Relaxed structures: MgZrO3

Films of MgZrO3 with (11-20) faces were cut to different thicknesses. Each has the bulk's composition, and bare surfaces. The in-plane lattice was held at the bulk's, and all atoms relaxed.

The (11-20) surface of MgZrO3 (R-3), 5.3 Å film, relaxed in HSE06:
20
Lattice="7.7445 -0.011 0 -0.407 5.6063 0 0 0 17.8064" pbc="T T F"
O 4.623 0.382 6.57
O 2.126 2.937 6.706
O 7.722 0.081 6.884
Mg 3.812 1.989 7.215
Mg 2.874 4.666 7.171
Zr 0.847 1.715 7.623
Zr 5.616 5.536 7.902
O 4.5 3.682 8.062
O 2.411 0.534 8.17
O 6.731 1.889 8.437
O 4.682 0.898 9.37
O 1.257 2.263 9.636
O 6.506 4.71 9.744
Zr 5.391 2.857 9.905
Zr 2.822 1.082 10.184
Mg 7.601 0.798 10.592
Mg 0.388 3.738 10.636
O 3.691 2.706 10.922
O 1.136 5.467 11.101
O 6.79 2.405 11.236

The (11-20) surface of MgZrO3 (R-3), 5.3 Å film, relaxed in PBEsol:
20
Lattice="7.7376 0.0002 0 -0.3985 5.5962 0 0 0 17.8064" pbc="T T F"
O 4.624 0.374 6.56
O 2.141 2.919 6.695
O 7.721 0.088 6.862
Mg 2.88 4.65 7.168
Mg 3.822 1.971 7.255
Zr 0.854 1.708 7.616
Zr 5.629 5.525 7.894
O 4.51 3.682 8.068
O 2.394 0.512 8.183
O 6.742 1.876 8.469
O 4.665 0.923 9.337
O 1.275 2.287 9.624
O 6.499 4.712 9.738
Zr 5.38 2.87 9.912
Zr 2.815 1.09 10.19
Mg 7.585 0.827 10.551
Mg 0.391 3.744 10.638
O 3.687 2.711 10.945
O 1.13 5.476 11.112
O 6.783 2.424 11.247

The (11-20) surface of MgZrO3 (R-3), 5.3 Å film, relaxed in r2SCAN:
20
Lattice="7.7535 -0.0081 0 -0.4053 5.6114 0 0 0 17.8064" pbc="T T F"
O 4.632 0.387 6.562
O 2.129 2.949 6.69
O -0.002 0.077 6.889
Mg 3.815 1.997 7.2
Mg 2.876 4.678 7.164
Zr 0.843 1.729 7.618
Zr 5.629 5.539 7.899
O 4.492 3.689 8.061
O 2.434 0.552 8.164
O 6.719 1.914 8.405
O 4.708 0.88 9.401
O 1.24 2.249 9.642
O 6.531 4.716 9.745
Zr 5.393 2.866 9.907
Zr 2.831 1.073 10.189
Mg 7.613 0.796 10.606
Mg 0.393 3.735 10.642
O 3.676 2.725 10.917
O 1.14 5.464 11.116
O 6.795 2.406 11.244

The (11-20) surface of MgZrO3 (R-3), 8.0 Å film, relaxed in HSE06:
30
Lattice="7.7445 -0.011 0 -0.407 5.6063 0 0 0 20.4706" pbc="T T F"
O 1.845 2.753 6.648
O 6.884 0.964 6.85
O 4.274 4.977 6.9
Zr 6.123 4.644 7.462
Zr 0.979 1.389 7.591
Mg 2.506 4.338 7.588
Mg 4.853 1.219 7.757
O 0.432 4.818 8.05
O 2.957 0.862 8.443
O 5.539 2.955 8.49
O 5.948 -0.003 9.236
O 0.625 2.025 9.47
O 2.818 3.661 9.55
Mg 0.736 4.047 10.009
Zr 4.727 3.966 10.188
Zr 2.61 1.63 10.283
Mg 6.601 1.549 10.462
O 4.519 1.935 10.921
O 6.712 3.57 11
O 1.39 5.599 11.235
O 1.799 2.64 11.98
O 4.381 4.734 12.027
O 6.905 0.777 12.42
Mg 2.485 4.376 12.714
Mg 4.832 1.257 12.883
Zr 6.358 4.206 12.879
Zr 1.215 0.951 13.008
O 3.063 0.619 13.571
O 0.453 4.631 13.62
O 5.493 2.842 13.823

The (11-20) surface of MgZrO3 (R-3), 8.0 Å film, relaxed in PBEsol:
30
Lattice="7.7376 0.0002 0 -0.3985 5.5962 0 0 0 20.4706" pbc="T T F"
O 1.871 2.722 6.64
O 6.867 0.971 6.854
O 4.283 4.953 6.892
Zr 6.134 4.625 7.474
Zr 0.972 1.375 7.597
Mg 2.51 4.322 7.58
Mg 4.851 1.221 7.735
O 0.452 4.798 8.036
O 2.961 0.842 8.443
O 5.557 2.941 8.514
O 5.95 0.002 9.236
O 0.627 2.019 9.47
O 2.817 3.654 9.545
Mg 0.75 4.033 10.023
Zr 4.717 3.975 10.193
Zr 2.622 1.621 10.277
Mg 6.589 1.563 10.448
O 4.522 1.942 10.926
O 6.712 3.577 11.001
O 1.389 5.595 11.235
O 1.783 2.655 11.957
O 4.378 4.755 12.028
O 6.887 0.799 12.435
Mg 2.488 4.375 12.735
Mg 4.829 1.274 12.891
Zr 6.367 4.222 12.874
Zr 1.206 0.971 12.997
O 3.056 0.644 13.579
O 0.472 4.625 13.616
O 5.468 2.875 13.83

The (11-20) surface of MgZrO3 (R-3), 8.0 Å film, relaxed in r2SCAN:
30
Lattice="7.7535 -0.0081 0 -0.4053 5.6114 0 0 0 20.4706" pbc="T T F"
O 1.83 2.771 6.637
O 6.877 0.956 6.844
O 4.286 4.949 6.903
Zr 6.143 4.615 7.465
Zr 0.97 1.39 7.582
Mg 2.502 4.348 7.592
Mg 4.879 1.204 7.743
O 0.439 4.818 8.069
O 2.973 0.861 8.421
O 5.567 2.932 8.518
O 5.951 -0.003 9.234
O 0.623 2.025 9.464
O 2.822 3.669 9.54
Mg 0.749 4.038 10.033
Zr 4.725 3.982 10.201
Zr 2.623 1.621 10.27
Mg 6.599 1.565 10.437
O 4.527 1.934 10.931
O 6.726 3.578 11.006
O 1.398 5.606 11.237
O 1.781 2.671 11.953
O 4.375 4.742 12.05
O 6.909 0.785 12.402
Mg 2.469 4.4 12.728
Mg 4.846 1.255 12.879
Zr 6.379 4.214 12.889
Zr 1.205 0.988 13.006
O 3.062 0.655 13.568
O 0.471 4.648 13.627
O 5.518 2.833 13.833

The (11-20) surface of MgZrO3 (R-3), 10.7 Å film, relaxed in HSE06:
40
Lattice="7.7445 -0.011 0 -0.407 5.6063 0 0 0 23.1349" pbc="T T F"
O 1.774 2.773 6.604
O 6.847 0.94 6.882
O 4.298 4.889 6.905
Zr 6.134 4.601 7.532
Zr 0.962 1.388 7.564
Mg 2.489 4.322 7.573
Mg 4.869 1.186 7.705
O 0.431 4.832 8.078
O 2.97 0.884 8.375
O 5.579 2.898 8.595
O 5.477 5.593 9.241
O 0.636 2.043 9.441
O 2.835 3.666 9.503
Mg 0.815 4.045 10.132
Zr 2.626 1.606 10.228
Zr 4.676 3.988 10.243
Mg 6.535 1.663 10.273
O 4.493 1.958 10.976
O 6.689 3.651 11.046
O 1.894 0.044 11.253
O 1.775 2.754 11.882
O 4.318 4.742 12.089
O 6.92 0.828 12.159
Mg 4.878 1.124 12.861
Zr 1.043 1.192 12.907
Zr 6.33 4.404 12.892
Mg 2.447 4.359 13.003
O 0.427 4.738 13.632
O 3.033 0.755 13.694
O 5.529 2.8 13.894
O 5.428 5.495 14.54
O 0.699 1.914 14.76
O 2.831 3.572 15.057
Mg 6.544 1.6 15.43
Zr 2.707 1.41 15.571
Zr 4.873 3.792 15.603
Mg 0.773 4.082 15.562
O 6.709 3.504 16.23
O 4.566 1.846 16.252
O 1.895 0.025 16.531

The (11-20) surface of MgZrO3 (R-3), 10.7 Å film, relaxed in PBEsol:
40
Lattice="7.7376 0.0002 0 -0.3985 5.5962 0 0 0 23.1349" pbc="T T F"
O 1.813 2.733 6.599
O 6.836 0.949 6.887
O 4.305 4.875 6.888
Zr 6.139 4.586 7.536
Zr 0.961 1.37 7.573
Mg 2.497 4.304 7.564
Mg 4.861 1.191 7.686
O 0.45 4.804 8.058
O 2.972 0.853 8.382
O 5.583 2.887 8.605
O 5.485 5.585 9.239
O 0.642 2.031 9.447
O 2.836 3.652 9.499
Mg 0.826 4.031 10.139
Zr 2.638 1.592 10.231
Zr 4.67 3.991 10.246
Mg 6.528 1.667 10.265
O 4.499 1.959 10.983
O 6.693 3.654 11.042
O 1.898 0.036 11.266
O 1.772 2.762 11.869
O 4.316 4.741 12.093
O 6.908 0.839 12.152
Mg 4.879 1.131 12.87
Zr 1.031 1.206 12.904
Zr 6.338 4.404 12.889
Mg 2.445 4.364 12.996
O 0.435 4.742 13.636
O 3.028 0.767 13.688
O 5.524 2.809 13.896
O 5.426 5.507 14.53
O 0.697 1.945 14.753
O 2.821 3.59 15.077
Mg 6.546 1.607 15.449
Zr 2.708 1.428 15.562
Zr 4.869 3.809 15.599
Mg 0.774 4.09 15.571
O 4.571 1.85 16.248
O 6.704 3.519 16.246
O 1.857 0.065 16.536

The (11-20) surface of MgZrO3 (R-3), 10.7 Å film, relaxed in r2SCAN:
40
Lattice="7.7535 -0.0081 0 -0.4053 5.6114 0 0 0 23.1349" pbc="T T F"
O 1.767 2.79 6.602
O 6.852 0.934 6.866
O 4.306 4.878 6.9
Zr 6.152 4.581 7.522
Zr 0.957 1.39 7.561
Mg 2.489 4.336 7.576
Mg 4.886 1.176 7.694
O 0.436 4.83 8.099
O 2.982 0.874 8.361
O 5.595 2.882 8.599
O 5.485 5.601 9.232
O 0.634 2.039 9.445
O 2.836 3.668 9.494
Mg 0.82 4.041 10.136
Zr 2.639 1.595 10.226
Zr 4.677 4 10.242
Mg 6.537 1.667 10.267
O 4.504 1.956 10.984
O 6.705 3.656 11.043
O 1.9 0.034 11.26
O 1.774 2.768 11.875
O 4.318 4.749 12.092
O 6.923 0.838 12.151
Mg 4.89 1.126 12.868
Zr 1.036 1.207 12.909
Zr 6.345 4.405 12.893
Mg 2.449 4.372 12.999
O 0.433 4.745 13.641
O 3.04 0.762 13.69
O 5.537 2.804 13.903
O 5.427 5.523 14.536
O 0.692 1.928 14.774
O 2.833 3.583 15.036
Mg 6.542 1.617 15.441
Zr 2.717 1.412 15.574
Zr 4.87 3.824 15.613
Mg 0.78 4.077 15.559
O 6.717 3.527 16.235
O 4.575 1.86 16.269
O 1.907 0.012 16.533
